Relaxed structures: Ga3Al5As6Sb2

The amount of Ge in Ga3Al5As6Sb2 was varied, by putting it in place of one As atom (site 4 of 6) in cells of 48 and 16 atoms. In each cell the atoms and the lattice relaxed.

Ga3Al5As6Sb2 (R3m), relaxed in PBEsol (our DFT code):
{"group": "R3m", "cell": {"a": 4.094, "c": 80.373}, "sites": [["Al", "3a", 0, 0, 0.25], ["Al", "3a", 0, 0, 0.3707], ["Al", "3a", 0, 0, 0.75], ["Al", "3a", 0, 0, 0.8764], ["Al", "3a", 0, 0, 0.9972], ["As", "3a", 0, 0, 0.2194], ["As", "3a", 0, 0, 0.3402], ["As", "3a", 0, 0, 0.4722], ["As", "3a", 0, 0, 0.593], ["As", "3a", 0, 0, 0.8458], ["As", "3a", 0, 0, 0.9666], ["Ga", "3a", 0, 0, 0.1292], ["Ga", "3a", 0, 0, 0.5027], ["Ga", "3a", 0, 0, 0.6236], ["Sb", "3a", 0, 0, 0.0963], ["Sb", "3a", 0, 0, 0.7171]]}

Ga3Al5As6Sb2 (R3m), relaxed in LDA (VASP):
{"group": "R3m", "cell": {"a": 4.069, "c": 79.892}, "sites": [["Al", "3a", 0, 0, 0.25], ["Al", "3a", 0, 0, 0.3707], ["Al", "3a", 0, 0, 0.7501], ["Al", "3a", 0, 0, 0.8763], ["Al", "3a", 0, 0, 0.9971], ["As", "3a", 0, 0, 0.2193], ["As", "3a", 0, 0, 0.3401], ["As", "3a", 0, 0, 0.4722], ["As", "3a", 0, 0, 0.593], ["As", "3a", 0, 0, 0.8457], ["As", "3a", 0, 0, 0.9665], ["Ga", "3a", 0, 0, 0.1293], ["Ga", "3a", 0, 0, 0.5027], ["Ga", "3a", 0, 0, 0.6235], ["Sb", "3a", 0, 0, 0.0965], ["Sb", "3a", 0, 0, 0.7172]]}

Ga3Al5As6Sb2 (R3m), relaxed in BEEF-vdW (VASP):
{"group": "R3m", "cell": {"a": 4.164, "c": 81.687}, "sites": [["Al", "3a", 0, 0, 0.0027], ["Al", "3a", 0, 0, 0.1235], ["Al", "3a", 0, 0, 0.2502], ["Al", "3a", 0, 0, 0.6293], ["Al", "3a", 0, 0, 0.75], ["As", "3a", 0, 0, 0.0331], ["As", "3a", 0, 0, 0.154], ["As", "3a", 0, 0, 0.4071], ["As", "3a", 0, 0, 0.5279], ["As", "3a", 0, 0, 0.6597], ["As", "3a", 0, 0, 0.7806], ["Ga", "3a", 0, 0, 0.3764], ["Ga", "3a", 0, 0, 0.4972], ["Ga", "3a", 0, 0, 0.871], ["Sb", "3a", 0, 0, 0.2831], ["Sb", "3a", 0, 0, 0.9041]]}

Ga3Al5As6Sb2 (R3m), relaxed in r2SCAN+SOC (our DFT code):
{"group": "R3m", "cell": {"a": 4.101, "c": 80.447}, "sites": [["Al", "3a", 0, 0, 0.0027], ["Al", "3a", 0, 0, 0.1237], ["Al", "3a", 0, 0, 0.25], ["Al", "3a", 0, 0, 0.6292], ["Al", "3a", 0, 0, 0.75], ["As", "3a", 0, 0, 0.0333], ["As", "3a", 0, 0, 0.1542], ["As", "3a", 0, 0, 0.4071], ["As", "3a", 0, 0, 0.5279], ["As", "3a", 0, 0, 0.6597], ["As", "3a", 0, 0, 0.7806], ["Ga", "3a", 0, 0, 0.3765], ["Ga", "3a", 0, 0, 0.4974], ["Ga", "3a", 0, 0, 0.871], ["Sb", "3a", 0, 0, 0.2829], ["Sb", "3a", 0, 0, 0.9039]]}

Ga3Al5As6Sb2 (R3m), relaxed in HSE06 (our DFT code):
{"group": "R3m", "cell": {"a": 4.106, "c": 80.493}, "sites": [["Al", "3a", 0, 0, 0.0026], ["Al", "3a", 0, 0, 0.1237], ["Al", "3a", 0, 0, 0.25], ["Al", "3a", 0, 0, 0.6291], ["Al", "3a", 0, 0, 0.75], ["As", "3a", 0, 0, 0.0332], ["As", "3a", 0, 0, 0.1542], ["As", "3a", 0, 0, 0.407], ["As", "3a", 0, 0, 0.528], ["As", "3a", 0, 0, 0.6597], ["As", "3a", 0, 0, 0.7806], ["Ga", "3a", 0, 0, 0.3764], ["Ga", "3a", 0, 0, 0.4974], ["Ga", "3a", 0, 0, 0.8711], ["Sb", "3a", 0, 0, 0.2829], ["Sb", "3a", 0, 0, 0.904]]}

Ge substituting for As (site 4 of 6) in Ga3Al5As6Sb2 (R3m), 5.56% Ge, relaxed in r2SCAN (our DFT code):
48
Lattice="6.1384 3.5437 -0.001 0 7.0873 -0.0021 -0.0001 -2.3704 26.955" pbc="T T T"
As 0 2.361 0.546
As 2.046 5.905 0.545
As 4.092 2.36 0.553
Al 0 2.361 2.989
Al 4.092 2.36 2.994
Al 2.047 5.905 2.988
Sb 2.044 1.18 4.075
Sb 0.002 4.724 4.074
Sb 4.092 4.724 4.074
Al 2.044 1.181 6.722
Al 0.002 4.724 6.721
Al 4.092 4.722 6.721
Sb 0 -0.001 7.793
Sb 2.046 3.543 7.792
Sb 4.092 7.088 7.782
Ga 4.092 7.086 10.449
Ga 0 -0.001 10.464
Ga 2.046 3.543 10.463
As 4.092 2.358 11.233
As 2.05 5.908 11.231
As 6.135 5.908 11.231
Ga 4.092 2.353 13.712
Ga 2.053 5.908 13.709
Ga 6.132 5.908 13.709
As 2.035 1.186 14.489
As 0.011 4.73 14.488
As 4.092 4.713 14.49
Al 2.066 1.165 16.975
Al 4.092 4.742 16.978
Al 6.118 8.253 16.973
As 0 -0.004 17.739
As 2.046 3.54 17.738
Ge 4.092 7.086 17.748
Al 0 -0.009 20.211
Al 2.046 3.535 20.21
Al 4.092 7.076 20.191
As 0.002 2.352 21.008
As 4.092 2.356 21.006
As 2.044 5.896 21.007
Ga 4.092 2.361 23.449
Ga 2.038 5.892 23.449
Ga 0.008 2.348 23.45
As 2.052 1.169 24.263
As 4.092 4.722 24.26
As 6.133 8.256 24.26
Al 2.048 1.17 26.704
Al 4.092 4.717 26.703
Al 6.136 8.258 26.702

Ge substituting for As (site 4 of 6) in Ga3Al5As6Sb2 (R3m), 5.56% Ge, relaxed in PBEsol (our DFT code):
48
Lattice="6.1256 3.536 -0.0007 0 7.072 -0.0017 0.0004 -2.3638 26.9211" pbc="T T T"
As 0 2.357 0.541
As 2.043 5.893 0.54
As 4.084 2.356 0.55
Al 0 2.357 2.983
Al 4.084 2.355 2.991
Al 2.043 5.893 2.982
Sb 2.04 1.178 4.074
Sb 0.003 4.714 4.073
Sb 4.084 4.715 4.074
Al 2.038 1.178 6.715
Al 0.004 4.714 6.714
Al 4.084 4.711 6.715
Sb 2.042 3.535 7.794
Sb 6.125 3.535 7.794
Sb 4.084 7.072 7.78
Ga 4.083 7.07 10.437
Ga 0 -0.002 10.455
Ga 2.042 3.534 10.454
As 4.083 2.352 11.223
As 2.046 5.895 11.221
As 6.121 5.895 11.221
Ga 4.083 2.347 13.695
Ga 2.049 5.896 13.693
Ga 6.118 5.896 13.693
As 2.03 1.184 14.471
As 0.011 4.72 14.47
As 4.083 4.701 14.472
Al 2.061 1.164 16.953
Al 4.084 4.732 16.955
Al 6.107 8.236 16.952
As 0 -0.003 17.712
As 2.042 3.533 17.711
Ge 4.084 7.071 17.723
Al 0.001 -0.007 20.182
Al 2.042 3.529 20.181
Al 4.084 7.063 20.165
As 0.002 2.35 20.98
As 4.084 2.352 20.978
As 2.041 5.886 20.979
Ga 0.01 2.345 23.421
Ga 4.085 2.359 23.42
Ga 2.034 5.881 23.42
As 2.049 1.168 24.227
As 4.085 4.715 24.225
As 6.12 8.24 24.225
Al 2.045 1.17 26.669
Al 4.085 4.71 26.667
Al 6.124 8.242 26.668

Ge substituting for As (site 4 of 6) in Ga3Al5As6Sb2 (R3m), 5.56% Ge, relaxed in BEEF-vdW (VASP):
48
Lattice="6.2329 3.5984 -0.0018 0 7.1968 -0.0036 -0.0001 -2.4128 27.3462" pbc="T T T"
As 0 2.395 0.556
As 4.155 2.394 0.564
As 2.078 5.993 0.555
Al 0 2.396 3.029
Al 4.155 2.395 3.036
Al 2.078 5.994 3.028
Sb 2.076 1.197 4.117
Sb 0.002 4.795 4.115
Sb 4.155 4.796 4.116
Al 2.075 1.199 6.8
Al 0.002 4.797 6.798
Al 4.155 4.796 6.799
Sb 0 -0.001 7.872
Sb 2.078 3.598 7.87
Sb 4.155 7.198 7.86
Ga 0 0 10.592
Ga 2.077 3.598 10.591
Ga 4.155 7.197 10.579
As 4.155 2.397 11.393
As 2.081 6 11.39
As 6.229 6 11.39
Ga 4.155 2.389 13.919
Ga 2.084 5.999 13.915
Ga 6.226 5.999 13.915
As 2.066 1.204 14.724
As 0.011 4.802 14.722
As 4.155 4.786 14.725
Al 2.097 1.181 17.238
Al 4.155 4.812 17.242
Al 6.213 8.378 17.234
As 0.001 -0.006 18.004
As 2.077 3.592 18.002
Ge 4.155 7.194 18.014
Al 0.001 -0.015 20.507
Al 2.077 3.583 20.505
Al 4.155 7.178 20.487
As 0.002 2.383 21.307
As 4.155 2.386 21.305
As 2.075 5.981 21.306
Ga 0.009 2.375 23.797
Ga 4.155 2.389 23.796
Ga 2.069 5.973 23.795
As 2.084 1.178 24.631
As 4.155 4.787 24.628
As 6.226 8.374 24.627
Al 2.08 1.179 27.102
Al 4.155 4.781 27.1
Al 6.23 8.376 27.099

Ge substituting for As (site 4 of 6) in Ga3Al5As6Sb2 (R3m), 5.56% Ge, relaxed in r2SCAN+SOC (our DFT code):
48
Lattice="6.1375 3.5431 0.0004 0 7.0862 0.0009 -0.0001 -2.3588 26.9583" pbc="T T T"
As 0 2.362 0.546
As 2.046 5.905 0.547
As 4.092 2.362 0.553
Al 0 2.363 2.987
Al 4.092 2.362 2.993
Al 2.046 5.906 2.988
Sb 2.044 1.181 4.074
Sb 0.002 4.724 4.075
Sb 4.092 4.725 4.075
Al 2.043 1.183 6.726
Al 0.002 4.726 6.727
Al 4.092 4.723 6.727
Sb 0 0.001 7.797
Sb 2.046 3.544 7.797
Sb 4.092 7.088 7.787
Ga 0 0.001 10.468
Ga 2.046 3.544 10.468
Ga 4.092 7.088 10.456
As 4.092 2.359 11.237
As 2.049 5.909 11.237
As 6.134 5.909 11.237
Ga 4.092 2.356 13.717
Ga 2.052 5.91 13.717
Ga 6.131 5.91 13.717
As 2.035 1.189 14.493
As 0.011 4.732 14.494
As 4.092 4.714 14.494
Al 2.067 1.171 16.982
Al 4.092 4.751 16.982
Al 6.117 8.257 16.982
As 0 0.002 17.741
As 2.046 3.545 17.742
Ge 4.092 7.088 17.754
Al 0 0.002 20.213
Al 2.046 3.546 20.213
Al 4.092 7.089 20.194
As 0.002 2.363 21.012
As 4.092 2.367 21.011
As 2.044 5.907 21.012
Ga 0.008 2.36 23.452
Ga 4.092 2.374 23.452
Ga 2.038 5.904 23.453
As 2.051 1.181 24.266
As 4.092 4.733 24.266
As 6.132 8.267 24.267
Al 2.048 1.183 26.707
Al 4.092 4.729 26.706
Al 6.135 8.269 26.707

Ge substituting for As (site 4 of 6) in Ga3Al5As6Sb2 (R3m), 5.56% Ge, relaxed in HSE06 (our DFT code):
48
Lattice="6.1504 3.5528 -0.0007 0 7.1057 -0.0014 -0.0001 -2.3739 26.9223" pbc="T T T"
As 0 2.363 0.555
As 4.1 2.362 0.56
As 2.05 5.915 0.554
Al 0 2.366 3.003
Al 4.1 2.365 3.007
Al 2.05 5.918 3.002
Sb 2.049 1.172 4.071
Sb 0.001 4.725 4.07
Sb 4.1 4.726 4.07
Al 2.048 1.199 6.717
Al 4.1 4.749 6.716
Al 0.002 4.752 6.716
Sb 0 0.005 7.771
Sb 2.051 3.558 7.77
Sb 4.1 7.111 7.76
Ga -0.001 0.006 10.439
Ga 2.051 3.558 10.438
Ga 4.1 7.112 10.426
As 4.1 2.371 11.21
As 2.053 5.929 11.205
As 6.147 5.929 11.205
Ga 4.1 2.366 13.697
Ga 2.055 5.932 13.69
Ga 6.145 5.932 13.69
As 2.039 1.197 14.467
As 0.012 4.75 14.466
As 4.1 4.737 14.466
Al 2.059 1.158 16.958
Al 4.1 4.743 16.955
Al 6.142 8.264 16.957
As 2.059 3.556 17.712
As 6.141 3.556 17.712
Ge 4.1 7.119 17.717
Al 2.051 3.541 20.183
Al 6.149 3.541 20.183
Al 4.1 7.09 20.172
As 0.003 2.355 20.979
As 4.1 2.357 20.978
As 2.047 5.908 20.978
Ga 0.007 2.354 23.431
Ga 4.1 2.364 23.43
Ga 2.043 5.907 23.43
As 2.055 1.17 24.238
As 4.1 4.731 24.236
As 6.146 8.276 24.237
Al 2.052 1.173 26.686
Al 4.1 4.728 26.685
Al 6.149 8.278 26.685

Ge substituting for As (site 4 of 6) in Ga3Al5As6Sb2 (R3m), 16.7% Ge, relaxed in r2SCAN (our DFT code):
16
Lattice="2.0386 3.5412 -0.0017 4.0861 -0.0052 -0.0017 -2.0298 -1.1719 -27.1571" pbc="T T T"
As 2.052 1.185 -26.574
Al 2.053 1.185 -24.133
Sb 0.008 0.005 -23.048
Al 0.012 0.007 -20.402
Sb 4.091 2.362 -19.34
Ga 4.091 2.362 -16.678
As 2.048 1.183 -15.899
Ga 2.049 1.183 -13.424
As 0.006 0.003 -12.636
Al 0.008 0.005 -10.165
Ge 4.083 2.358 -9.211
Al 4.085 2.359 -6.726
As 2.042 1.179 -5.913
Ga 2.043 1.179 -3.471
As 0 0 -2.658
Al 0 0 -0.216

Ge substituting for As (site 4 of 6) in Ga3Al5As6Sb2 (R3m), 16.7% Ge, relaxed in PBEsol (our DFT code):
16
Lattice="2.0379 3.5322 -0.0001 4.078 -0.0013 -0.0001 -2.0375 -1.1764 -27.1297" pbc="T T T"
As 2.04 1.178 -26.552
Al 2.04 1.178 -24.113
Sb 0 0 -23.019
Al 0.002 0.001 -20.38
Sb 4.078 2.354 -19.304
Ga 4.078 2.354 -16.648
As 2.039 1.177 -15.873
Ga 2.039 1.177 -13.4
As 0 0 -12.618
Al 0.001 0.001 -10.147
Ge 4.077 2.354 -9.206
Al 4.078 2.354 -6.725
As 2.039 1.177 -5.911
Ga 2.039 1.177 -3.472
As 0 0 -2.665
Al 0.001 0 -0.224

Ge substituting for As (site 4 of 6) in Ga3Al5As6Sb2 (R3m), 16.7% Ge, relaxed in LDA (VASP):
16
Lattice="2.0315 3.5098 0.0018 4.0553 0.0044 0.0018 -2.0404 -1.178 -26.949" pbc="T T T"
As 2.02 1.166 -26.381
Al 2.018 1.165 -23.955
Sb -0.007 -0.004 -22.86
Al -0.012 -0.007 -20.234
Sb 4.049 2.338 -19.152
Ga 4.049 2.338 -16.517
As 2.022 1.167 -15.754
Ga 2.022 1.167 -13.301
As -0.006 -0.003 -12.531
Al -0.005 -0.003 -10.071
Ge 4.054 2.341 -9.151
Al 4.055 2.341 -6.69
As 2.028 1.171 -5.878
Ga 2.027 1.171 -3.459
As 0 0 -2.662
Al 0.001 0 -0.234

Ge substituting for As (site 4 of 6) in Ga3Al5As6Sb2 (R3m), 16.7% Ge, relaxed in BEEF-vdW (VASP):
16
Lattice="2.0718 3.598 -0.0014 4.1518 -0.0048 -0.0014 -2.0649 -1.1922 -27.5426" pbc="T T T"
As 2.082 1.202 -26.948
Al 2.085 1.204 -24.476
Sb 0.007 0.004 -23.391
Al 0.013 0.007 -20.708
Sb 4.159 2.401 -19.645
Ga 4.161 2.402 -16.928
As 2.084 1.203 -16.126
Ga 2.084 1.203 -13.605
As 0.007 0.004 -12.79
Al 0.006 0.004 -10.291
Ge 4.148 2.395 -9.34
Al 4.146 2.394 -6.822
As 2.07 1.195 -6.005
Ga 2.071 1.196 -3.513
As -0.005 -0.003 -2.68
Al -0.001 -0.001 -0.208

Ge substituting for As (site 4 of 6) in Ga3Al5As6Sb2 (R3m), 16.7% Ge, relaxed in r2SCAN+SOC (our DFT code):
16
Lattice="2.0456 3.5418 -0.0004 4.0901 0.0006 -0.0004 -2.0424 -1.1792 -27.1348" pbc="T T T"
As 2.049 1.183 -26.554
Al 2.048 1.182 -24.112
Sb 0.004 0.002 -23.031
Al 0.001 0.001 -20.38
Sb 4.093 2.363 -19.319
Ga 4.093 2.363 -16.656
As 2.048 1.183 -15.88
Ga 2.048 1.183 -13.403
As 0.003 0.002 -12.62
Al 0 0 -10.146
Ge 4.089 2.361 -9.208
Al 4.089 2.361 -6.725
As 2.044 1.18 -5.914
Ga 2.045 1.181 -3.472
As 0 0 -2.661
Al 0 0 -0.219
